Relaxed structures: AlAs

In AlAs, one Al atom in 27 was replaced by P or Sn. All runs used one cell of 54 atoms, in which the atoms and the lattice relaxed.

P substituting for Al in AlAs (F-43m), 1 in 27, relaxed in r2SCAN (our DFT code):
{"group": "F-43m", "cell": {"a": 17.053}, "sites": [["Al", "16e", 0.1667, 0.1667, 0.6667], ["Al", "16e", 0.1667, 0.1667, 0.3333], ["Al", "24f", 0, 0, 0.3334], ["Al", "48h", 0.0004, 0.167, 0.833], ["As", "4d", 0.25, 0.25, 0.75], ["As", "16e", 0.0833, 0.0833, 0.4167], ["As", "16e", 0.0855, 0.0855, 0.0855], ["As", "24g", 0.0833, 0.25, 0.25], ["As", "48h", 0.0834, 0.0834, 0.7499], ["P", "4a", 0, 0, 0]]}

P substituting for Al in AlAs (F-43m), 1 in 27, relaxed in PBEsol (our DFT code):
{"group": "F-43m", "cell": {"a": 17.038}, "sites": [["Al", "16e", 0.1667, 0.1667, 0.6667], ["Al", "16e", 0.1667, 0.1667, 0.3333], ["Al", "24f", 0, 0, 0.3334], ["Al", "48h", 0.0005, 0.1669, 0.8331], ["As", "4d", 0.25, 0.25, 0.75], ["As", "16e", 0.0834, 0.0834, 0.4166], ["As", "16e", 0.0848, 0.0848, 0.0848], ["As", "24g", 0.0833, 0.25, 0.25], ["As", "48h", 0.0833, 0.0833, 0.7499], ["P", "4a", 0, 0, 0]]}

P substituting for Al in AlAs (F-43m), 1 in 27, relaxed in LDA (VASP):
{"group": "F-43m", "cell": {"a": 16.949}, "sites": [["Al", "16e", 0.1667, 0.1667, 0.3333], ["Al", "16e", 0.1667, 0.1667, 0.6667], ["Al", "24f", 0, 0, 0.3334], ["Al", "48h", 0.0005, 0.167, 0.833], ["As", "4d", 0.25, 0.25, 0.75], ["As", "16e", 0.0834, 0.0834, 0.4166], ["As", "16e", 0.0849, 0.0849, 0.0849], ["As", "24g", 0.0833, 0.25, 0.25], ["As", "48h", 0.0834, 0.0834, 0.7499], ["P", "4a", 0, 0, 0]]}

P substituting for Al in AlAs (F-43m), 1 in 27, relaxed in HSE06 (VASP):
{"group": "F-43m", "cell": {"a": 17.048}, "sites": [["Al", "16e", 0.1667, 0.1667, 0.6667], ["Al", "16e", 0.1667, 0.1667, 0.3333], ["Al", "24f", 0, 0, 0.3334], ["Al", "48h", 0.0004, 0.167, 0.833], ["As", "4d", 0.25, 0.25, 0.75], ["As", "16e", 0.0833, 0.0833, 0.4167], ["As", "16e", 0.085, 0.085, 0.085], ["As", "24g", 0.0834, 0.25, 0.25], ["As", "48h", 0.0833, 0.0833, 0.7499], ["P", "4a", 0, 0, 0]]}

Sn substituting for Al in AlAs (F-43m), 1 in 27, relaxed in r2SCAN (our DFT code):
{"group": "F-43m", "cell": {"a": 17.075}, "sites": [["Al", "16e", 0.1664, 0.1664, 0.3336], ["Al", "16e", 0.1668, 0.1668, 0.6668], ["Al", "24f", 0, 0, 0.3337], ["Al", "48h", 0.0013, 0.1683, 0.8317], ["As", "4d", 0.25, 0.25, 0.75], ["As", "16e", 0.0833, 0.0833, 0.4167], ["As", "16e", 0.0885, 0.0885, 0.0885], ["As", "24g", 0.0839, 0.25, 0.25], ["As", "48h", 0.0833, 0.0833, 0.7497], ["Sn", "4a", 0, 0, 0]]}

Sn substituting for Al in AlAs (F-43m), 1 in 27, relaxed in PBEsol (our DFT code):
{"group": "F-43m", "cell": {"a": 17.064}, "sites": [["Al", "16e", 0.1664, 0.1664, 0.3336], ["Al", "16e", 0.1668, 0.1668, 0.6668], ["Al", "24f", 0, 0, 0.3337], ["Al", "48h", 0.0014, 0.1683, 0.8317], ["As", "4d", 0.25, 0.25, 0.75], ["As", "16e", 0.0833, 0.0833, 0.4167], ["As", "16e", 0.0885, 0.0885, 0.0885], ["As", "24g", 0.084, 0.25, 0.25], ["As", "48h", 0.0833, 0.0833, 0.7496], ["Sn", "4a", 0, 0, 0]]}

Sn substituting for Al in AlAs (F-43m), 1 in 27, relaxed in LDA (VASP):
{"group": "F-43m", "cell": {"a": 16.974}, "sites": [["Al", "16e", 0.1664, 0.1664, 0.3336], ["Al", "16e", 0.1668, 0.1668, 0.6668], ["Al", "24f", 0, 0, 0.3337], ["Al", "48h", 0.0013, 0.1683, 0.8317], ["As", "4d", 0.25, 0.25, 0.75], ["As", "16e", 0.0833, 0.0833, 0.4167], ["As", "16e", 0.0886, 0.0886, 0.0886], ["As", "24g", 0.084, 0.25, 0.25], ["As", "48h", 0.0833, 0.0833, 0.7496], ["Sn", "4a", 0, 0, 0]]}

Sn substituting for Al in AlAs (F-43m), 1 in 27, relaxed in HSE06 (VASP):
{"group": "F-43m", "cell": {"a": 17.074}, "sites": [["Al", "16e", 0.1664, 0.1664, 0.3336], ["Al", "16e", 0.1668, 0.1668, 0.6668], ["Al", "24f", 0, 0, 0.3337], ["Al", "48h", 0.0012, 0.1683, 0.8317], ["As", "4d", 0.25, 0.25, 0.75], ["As", "16e", 0.0833, 0.0833, 0.4167], ["As", "16e", 0.0883, 0.0883, 0.0883], ["As", "24g", 0.0839, 0.25, 0.25], ["As", "48h", 0.0833, 0.0833, 0.7497], ["Sn", "4a", 0, 0, 0]]}
